Relaxed structures: CaMgAuAl

Films of CaMgAuAl with (001) faces were cut to different thicknesses. Each has the bulk's composition, and bare surfaces. Indices refer to the conventional cell of the ordered crystal (C2/m). The in-plane lattice was held at the bulk's, and all atoms relaxed.

CaMgAuAl (C2/m), relaxed in PBEsol (GPAW):
{"group": "C2/m", "cell": {"a": 10.322, "b": 4.414, "c": 7.592, "beta": 93.3}, "sites": [["Al", "4i", 0.1405, 0.5, 0.5556], ["Au", "4i", 0.2203, 0, 0.725], ["Ca", "4i", 0.066, 0, 0.2656], ["Mg", "4i", 0.1532, 0.5, 0.942]]}

The (001) surface of CaMgAuAl (C2/m), 7.6 Å film, relaxed in r2SCAN (VASP):
8
Lattice="4.4006 0 0 -2.2003 5.2413 0 0 0 19.6973" pbc="T T F"
Mg 2.2 1.815 6.599
Au 0 2.468 8.085
Ca 2.2 4.742 8.063
Al 2.2 1.723 9.504
Al 0 3.955 10.193
Ca 0 0.935 11.635
Au 2.2 3.209 11.612
Mg 0 3.863 13.098

The (001) surface of CaMgAuAl (C2/m), 7.6 Å film, relaxed in PBEsol (GPAW):
8
Lattice="4.4137 0 0 -2.2068 5.1619 0 0 0 19.6973" pbc="T T F"
Mg 2.207 1.7 6.607
Au 0 2.407 8.11
Ca 2.207 4.617 8.079
Al 2.207 1.626 9.504
Al 0 3.966 10.193
Ca 0 0.974 11.618
Au 2.207 3.184 11.587
Mg 0 3.891 13.09

The (001) surface of CaMgAuAl (C2/m), 15.1 Å film, relaxed in r2SCAN (VASP):
16
Lattice="4.4006 0 0 -2.2003 5.2413 0 0 0 27.272" pbc="T T F"
Mg 2.2 1.996 6.53
Au 0 2.596 8.019
Ca 2.2 4.88 8.043
Al 2.2 1.877 9.433
Al 0 3.979 10.218
Au 2.2 3.304 11.582
Ca 0 1.021 11.657
Mg 0 4.027 13.187
Mg 2.2 2.086 14.085
Ca 2.2 5.092 15.615
Au 0 2.81 15.69
Al 2.2 2.134 17.054
Al 0 4.237 17.839
Ca 0 1.233 19.229
Au 2.2 3.518 19.253
Mg 0 4.117 20.742

The (001) surface of CaMgAuAl (C2/m), 15.1 Å film, relaxed in PBEsol (GPAW):
16
Lattice="4.4137 0 0 -2.2068 5.1619 0 0 0 27.272" pbc="T T F"
Mg 2.207 1.782 6.598
Au 0 2.439 8.121
Ca 2.207 4.655 8.099
Al 2.207 1.666 9.489
Al 0 3.973 10.257
Au 2.207 3.23 11.575
Ca 0 1.014 11.655
Mg 0 3.99 13.197
Mg 2.207 2.031 14.075
Ca 2.207 5.007 15.617
Au 0 2.79 15.697
Al 2.207 2.048 17.015
Al 0 4.355 17.783
Ca 0 1.365 19.173
Au 2.207 3.582 19.151
Mg 0 4.239 20.674

The (001) surface of CaMgAuAl (C2/m), 22.7 Å film, relaxed in r2SCAN (VASP):
24
Lattice="4.4006 0 0 -2.2003 5.2413 0 0 0 34.8466" pbc="T T F"
Mg 2.2 1.971 6.528
Au 0 2.586 8.019
Ca 2.2 4.865 8.033
Al 2.2 1.856 9.425
Al 0 4.003 10.201
Ca 0 1.037 11.638
Au 2.2 3.311 11.563
Mg 0 4.077 13.176
Mg 2.2 2.125 14.07
Ca 2.2 5.148 15.612
Au 0 2.885 15.7
Al 2.2 2.164 17.01
Al 0 4.385 17.837
Au 2.2 3.664 19.146
Ca 0 1.401 19.234
Mg 0 4.424 20.777
Mg 2.2 2.473 21.671
Ca 0 0.271 23.208
Au 0 3.239 23.283
Al 2.2 2.547 24.646
Al 0 4.693 25.422
Ca 0 1.685 26.814
Au 2.2 3.963 26.828
Mg 0 4.579 28.319

The (001) surface of CaMgAuAl (C2/m), 22.7 Å film, relaxed in PBEsol (GPAW):
24
Lattice="4.4137 0 0 -2.2068 5.1619 0 0 0 34.8466" pbc="T T F"
Mg 2.207 1.776 6.595
Au 0 2.446 8.108
Ca 2.207 4.656 8.101
Al 2.207 1.665 9.486
Al 0 3.965 10.254
Au 2.207 3.218 11.582
Ca 0 1.004 11.655
Mg 0 4 13.208
Mg 2.207 2.036 14.085
Ca 2.207 5.018 15.638
Au 0 2.816 15.734
Al 2.207 2.05 17.012
Al 0 4.4 17.834
Au 2.207 3.634 19.112
Ca 0 1.432 19.209
Mg 0 4.414 20.761
Mg 2.207 2.45 21.638
Ca 0 0.284 23.191
Au 0 3.232 23.265
Al 2.207 2.485 24.592
Al 0 4.785 25.36
Ca 0 1.794 26.746
Au 2.207 4.004 26.738
Mg 0 4.675 28.251
